Relaxed structures: CuAlO2

The crystal structure of CuAlO2 was changed from P3m1 to P63/mmc or R-3m. The composition was held, and the atoms and the lattice relaxed within each structure's symmetry.

CuAlO2 (P3m1), unstable to distortion according to a learned potential, relaxed in AM05 (VASP):
{"group": "P3m1", "cell": {"a": 3.05, "c": 5.449}, "sites": [["Al", "1a", 0, 0, 0.513], ["Cu", "1c", "2/3", "1/3", 0.0143], ["O", "1a", 0, 0, 0.8259], ["O", "1c", "2/3", "1/3", 0.4074]]}
